Relaxed structures: Zn2Ge2AsP3

Hydrostatic pressure was applied to Zn2Ge2AsP3. The atoms and the lattice relaxed at each pressure.

Zn2Ge2AsP3 (C2), at 1.5 GPa, relaxed in r2SCAN (VASP):
{"group": "C2", "cell": {"a": 12.07, "b": 5.459, "c": 5.478, "beta": 116.76}, "sites": [["As", "2b", 0, 0.8764, 0.5], ["Ge", "4c", 0.1263, 0.6186, 0.8811], ["P", "2a", 0, 0.3764, 0], ["P", "4c", 0.2499, 0.3727, 0.7557], ["Zn", "4c", 0.1293, 0.1323, 0.37]]}

Zn2Ge2AsP3 (C2), at 1.5 GPa, relaxed in PBE (Quantum ESPRESSO):
{"group": "C2", "cell": {"a": 12.192, "b": 5.508, "c": 5.532, "beta": 116.74}, "sites": [["As", "2b", 0, 0.8781, 0.5], ["Ge", "4c", 0.1263, 0.6182, 0.8812], ["P", "2a", 0, 0.3755, 0], ["P", "4c", 0.2498, 0.3722, 0.755], ["Zn", "4c", 0.1298, 0.1328, 0.3692]]}

Zn2Ge2AsP3 (C2), at 3 GPa, relaxed in r2SCAN (VASP):
{"group": "C2", "cell": {"a": 12.005, "b": 5.428, "c": 5.448, "beta": 116.77}, "sites": [["As", "2b", 0, 0.877, 0.5], ["Ge", "4c", 0.1263, 0.6186, 0.8811], ["P", "2a", 0, 0.376, 0], ["P", "4c", 0.2498, 0.3726, 0.7553], ["Zn", "4c", 0.1294, 0.1322, 0.3699]]}

Zn2Ge2AsP3 (C2), at 3 GPa, relaxed in PBE (Quantum ESPRESSO):
{"group": "C2", "cell": {"a": 12.117, "b": 5.474, "c": 5.498, "beta": 116.74}, "sites": [["As", "2b", 0, 0.8787, 0.5], ["Ge", "4c", 0.1263, 0.6182, 0.8811], ["P", "2a", 0, 0.3751, 0], ["P", "4c", 0.2498, 0.3721, 0.7547], ["Zn", "4c", 0.1299, 0.1328, 0.3692]]}

Zn2Ge2AsP3 (C2), at 4.5 GPa, relaxed in r2SCAN (VASP):
{"group": "C2", "cell": {"a": 11.945, "b": 5.4, "c": 5.42, "beta": 116.76}, "sites": [["As", "2b", 0, 0.8775, 0.5], ["Ge", "4c", 0.1263, 0.6186, 0.8811], ["P", "2a", 0, 0.3757, 0], ["P", "4c", 0.2498, 0.3726, 0.7549], ["Zn", "4c", 0.1294, 0.1322, 0.37]]}

Zn2Ge2AsP3 (C2), at 4.5 GPa, relaxed in PBE (Quantum ESPRESSO):
{"group": "C2", "cell": {"a": 12.049, "b": 5.442, "c": 5.467, "beta": 116.74}, "sites": [["As", "2b", 0, 0.8793, 0.5], ["Ge", "4c", 0.1262, 0.6182, 0.881], ["P", "2a", 0, 0.3747, 0], ["P", "4c", 0.2498, 0.372, 0.7543], ["Zn", "4c", 0.13, 0.1328, 0.3691]]}

Zn2Ge2AsP3 (C2), at 6 GPa, relaxed in r2SCAN (VASP):
{"group": "C2", "cell": {"a": 11.888, "b": 5.373, "c": 5.394, "beta": 116.76}, "sites": [["As", "2b", 0, 0.8779, 0.5], ["Ge", "4c", 0.1263, 0.6186, 0.8811], ["P", "2a", 0, 0.3754, 0], ["P", "4c", 0.2498, 0.3725, 0.7545], ["Zn", "4c", 0.1294, 0.1322, 0.3698]]}

Zn2Ge2AsP3 (C2), at 6 GPa, relaxed in PBE (Quantum ESPRESSO):
{"group": "C2", "cell": {"a": 11.985, "b": 5.413, "c": 5.438, "beta": 116.74}, "sites": [["As", "2b", 0, 0.88, 0.5], ["Ge", "4c", 0.1262, 0.6182, 0.8809], ["P", "2a", 0, 0.3743, 0], ["P", "4c", 0.2497, 0.3719, 0.754], ["Zn", "4c", 0.1301, 0.1328, 0.3691]]}
